Relaxed structures: Sr3Sc2Ag2O5Se2

In Sr3Sc2Ag2O5Se2, every Sc atom was replaced by Y or Lu. Each began in the structure of Sr3Sc2Ag2O5Se2, and the atoms and the lattice relaxed within its symmetry.

Sr3Y2Ag2O5Se2 (I4/mmm), unstable to distortion according to a learned potential, relaxed in PBEsol:
{"group": "I4/mmm", "cell": {"a": 4.309, "c": 27.705}, "sites": [["Ag", "4d", 0, 0.5, 0.25], ["O", "2b", 0, 0, 0.5], ["O", "8g", 0, 0.5, 0.0879], ["Se", "4e", 0, 0, 0.3102], ["Sr", "2a", 0, 0, 0], ["Sr", "4e", 0, 0, 0.1391], ["Y", "4e", 0, 0, 0.4231]]}

Sr3Lu2Ag2O5Se2 (I4/mmm), unstable to distortion according to a learned potential, relaxed in PBEsol:
{"group": "I4/mmm", "cell": {"a": 4.251, "c": 27.522}, "sites": [["Ag", "4d", 0, 0.5, 0.25], ["Lu", "4e", 0, 0, 0.4248], ["O", "2b", 0, 0, 0.5], ["O", "8g", 0, 0.5, 0.0852], ["Se", "4e", 0, 0, 0.312], ["Sr", "2a", 0, 0, 0], ["Sr", "4e", 0, 0, 0.1376]]}

Sr3Lu2Ag2O5Se2 (I4/mmm), unstable to distortion according to a learned potential, relaxed in r2SCAN+D3(BJ):
{"group": "I4/mmm", "cell": {"a": 4.261, "c": 27.745}, "sites": [["Ag", "4d", 0, 0.5, 0.25], ["Lu", "4e", 0, 0, 0.4254], ["O", "2b", 0, 0, 0.5], ["O", "8g", 0, 0.5, 0.0841], ["Se", "4e", 0, 0, 0.3129], ["Sr", "2a", 0, 0, 0], ["Sr", "4e", 0, 0, 0.1364]]}

Sr3Lu2Ag2O5Se2 (I4/mmm), held on the lattice of Sr3Sc2Ag2O5Se2, relaxed in r2SCAN:
{"group": "I4/mmm", "cell": {"a": 4.134, "c": 28.003}, "sites": [["Ag", "4d", 0, 0.5, 0.25], ["Lu", "4e", 0, 0, 0.4261], ["O", "2b", 0, 0, 0.5], ["O", "8g", 0, 0.5, 0.0856], ["Se", "4e", 0, 0, 0.3137], ["Sr", "2a", 0, 0, 0], ["Sr", "4e", 0, 0, 0.1381]]}

Sr3Lu2Ag2O5Se2 (I4/mmm), held on the lattice of Sr3Sc2Ag2O5Se2, relaxed in PBEsol:
{"group": "I4/mmm", "cell": {"a": 4.109, "c": 27.494}, "sites": [["Ag", "4d", 0, 0.5, 0.25], ["Lu", "4e", 0, 0, 0.4251], ["O", "2b", 0, 0, 0.5], ["O", "8g", 0, 0.5, 0.0873], ["Se", "4e", 0, 0, 0.313], ["Sr", "2a", 0, 0, 0], ["Sr", "4e", 0, 0, 0.1401]]}
